Relaxed structures: In3GaP4

One point defect at a time was put into In3GaP4: In-on-P antisite (site 2 of 4); In vacancy (site 2 of 3). The perfect cell has 32 atoms. Its lattice was held, and the atoms relaxed.

A neutral In-on-P antisite (site 2 of 4) in In3GaP4 (R3m), 32-atom cell, spin-polarized, relaxed in PBEsol (VASP):
{"group": "R3m", "cell": {"a": 8.161, "c": 40.074}, "sites": [["Ga", "3a", 0, 0, 0.4994], ["Ga", "9b", 0.0253, 0.5126, 0.4979], ["In", "3a", 0, 0, 0.0002], ["In", "3a", 0, 0, 0.1831], ["In", "3a", 0, 0, 0.25], ["In", "3a", 0, 0, 0.7487], ["In", "9b", 0.0005, 0.5003, 0.7525], ["In", "9b", 0.0007, 0.5003, 0.2485], ["In", "9b", 0.0009, 0.5005, 0.0004], ["P", "3a", 0, 0, 0.4411], ["P", "3a", 0, 0, 0.6872], ["P", "3a", 0, 0, 0.937], ["P", "9b", 0.0003, 0.5001, 0.6894], ["P", "9b", 0.0007, 0.5003, 0.1845], ["P", "9b", 0.0072, 0.5036, 0.44], ["P", "9b", 0.1674, 0.3349, 0.2712]]}

A neutral In vacancy (site 2 of 3) in In3GaP4 (R3m), 32-atom cell, spin-polarized, relaxed in PBEsol (VASP):
{"group": "R3m", "cell": {"a": 8.161, "c": 40.074}, "sites": [["Ga", "3a", 0, 0, 0.5007], ["Ga", "9b", 0.1669, 0.3338, 0.8347], ["In", "3a", 0, 0, 0.7515], ["In", "3a", 0, 0, 0.9999], ["In", "9b", 0.0024, 0.5012, 0.9972], ["In", "9b", 0.0078, 0.5039, 0.2494], ["In", "9b", 0.1668, 0.3337, 0.0856], ["P", "3a", 0, 0, 0.1844], ["P", "3a", 0, 0, 0.4417], ["P", "3a", 0, 0, 0.6874], ["P", "3a", 0, 0, 0.9366], ["P", "9b", 0.0001, 0.5001, 0.1851], ["P", "9b", 0.0335, 0.5168, 0.9343], ["P", "9b", 0.1668, 0.3336, 0.7751], ["P", "9b", 0.1676, 0.3352, 0.0222]]}
